Monoclinic In4P2AsSb from first principles

The starting structure is that of In2AsSb (R3m), with half of the Sb replaced by P and half of the As replaced by P in one ordered arrangement.

We optimised the atoms and lattice with plane-wave PBEsol in our DFT code, keeping the symmetry. We then ran r2SCAN (VASP) on the result. For comparison we relaxed it with the machine-learned potential PET-OMAD-S.

Computing times, on virtual CPUs of a shared Intel Xeon (Granite Rapids) server
Method | k-points | One run
PBEsol (our DFT code) | 6×6×4 | 4.3 min on 1 CPU
r2SCAN (VASP) | 6×6×4 | not given
PET-OMAD-S | n/a | under 1 s on 1 CPU
One run is the wall time to compute the 8-atom cell from scratch, at fixed geometry with those k-points, plus any analysis of its bands, orbitals and charges, which differs between methods.

The formation energy's elemental references include orthorhombic P.

The crystal is monoclinic (Cm). Its primitive cell in POSCAR format:
In4P2AsSb
1.0
-7.1341 -2.1515 0.0019
-7.1341 2.1515 0.0019
1.3031 0 -7.3484
P As In Sb
2 1 4 1
Direct
0.691 0.691 0.5712
0.4375 0.4375 0.8111
0.185 0.1851 0.0533
0.9981 0.9981 0.9805
0.7374 0.7374 0.2534
0.5095 0.5095 0.5234
0.255 0.255 0.7437
0.9365 0.9365 0.3134

Property | PBEsol | PET-OMAD-S | r2SCAN
Band gap (eV) | 0.00 | n/a | 0.14
Formation energy (eV/atom) | −0.146 | −0.147 | n/a
Volume per atom (Å³) | 28.20 | 28.17 | n/a
Bulk modulus (GPa) | 56 | 54 | n/a
Highest TO phonon at Γ (cm⁻¹) | 310 | 311 | n/a

It has no band gap in PBEsol. The tight-binding model GFN1-xTB has no result, as it relaxes the crystal to another structure.

At 0 K, PBEsol finds no imaginary vibration at the zone centre.